Relaxed structures: VPtSSe3

In VPtSSe3, every Pt atom was replaced by Ti, Sn or Hf. Each began in the structure of VPtSSe3, and the atoms and the lattice relaxed within its symmetry.

VSnSSe3 (Pm), held on the lattice of VPtSSe3, spin-polarized, relaxed in PBE+D3(BJ) (GPAW):
{"group": "Pm", "cell": {"a": 5.496, "b": 3.555, "c": 5.877, "beta": 91.63}, "sites": [["S", "1b", 0.7436, 0.5, 0.8504], ["Se", "1a", 0.2933, 0, 0.6975], ["Se", "1a", 0.7041, 0, 0.3117], ["Se", "1b", 0.2737, 0.5, 0.1434], ["Sn", "1b", 0.0049, 0.5, 0.5013], ["V", "1a", 0.9805, 0, 0.9956]]}
